Relaxed structures: K3NbO8

Biaxial strain was applied to K3NbO8 in the (110) plane. Positive strain is tensile. Indices refer to the conventional cell of the ordered crystal (I-42m). The atoms and the rest of the lattice relaxed, so that the only stress is the imposed one.

K3NbO8 (I-42m), -2% biaxial strain in the (110) plane, relaxed in PBEsol (VASP):
{"group": "Fmm2", "cell": {"a": 9.414, "b": 9.769, "c": 7.609}, "sites": [["K", "4a", 0, 0, 0.5012], ["K", "8b", 0.25, 0.25, 0.235], ["Nb", "4a", 0, 0, 0.0026], ["O", "8c", 0, 0.139, 0.8091], ["O", "8c", 0, 0.2099, 0.982], ["O", "8d", 0.143, 0, 0.1974], ["O", "8d", 0.2165, 0, 0.0246]]}

K3NbO8 (I-42m), -1% biaxial strain in the (110) plane, relaxed in PBEsol (VASP):
{"group": "Fmm2", "cell": {"a": 9.51, "b": 9.686, "c": 7.687}, "sites": [["K", "4a", 0, 0, 0.5005], ["K", "8b", 0.25, 0.25, 0.2413], ["Nb", "4a", 0, 0, 0.0015], ["O", "8c", 0, 0.1399, 0.8094], ["O", "8c", 0, 0.2115, 0.9806], ["O", "8d", 0.1417, 0, 0.1944], ["O", "8d", 0.2148, 0, 0.0234]]}

K3NbO8 (I-42m), +1% biaxial strain in the (110) plane, relaxed in PBEsol (VASP):
{"group": "Fmm2", "cell": {"a": 9.522, "b": 9.702, "c": 7.842}, "sites": [["K", "4a", 0, 0, 0.5001], ["K", "8b", 0.25, 0.25, 0.2643], ["Nb", "4a", 0, 0, 0.9976], ["O", "8c", 0, 0.1399, 0.1859], ["O", "8c", 0, 0.2111, 0.0178], ["O", "8d", 0.1412, 0, 0.8078], ["O", "8d", 0.2147, 0, 0.9752]]}

K3NbO8 (I-42m), +2% biaxial strain in the (110) plane, relaxed in PBEsol (VASP):
{"group": "Fmm2", "cell": {"a": 9.449, "b": 9.799, "c": 7.92}, "sites": [["K", "4a", 0, 0, 0.5014], ["K", "8b", 0.25, 0.25, 0.2736], ["Nb", "4a", 0, 0, 0.996], ["O", "8c", 0, 0.1392, 0.182], ["O", "8c", 0, 0.2092, 0.0151], ["O", "8d", 0.142, 0, 0.8075], ["O", "8d", 0.2161, 0, 0.9731]]}

K3NbO8 (I-42m), +2% biaxial strain in the (110) plane, other dimensions held, relaxed in PBEsol (VASP):
{"group": "Fmm2", "cell": {"a": 9.606, "b": 9.799, "c": 7.92}, "sites": [["K", "4a", 0, 0, 0.5005], ["K", "8b", 0.25, 0.25, 0.2665], ["Nb", "4a", 0, 0, 0.9972], ["O", "8c", 0, 0.1391, 0.1837], ["O", "8c", 0, 0.2092, 0.0168], ["O", "8d", 0.1403, 0, 0.8092], ["O", "8d", 0.2131, 0, 0.975]]}
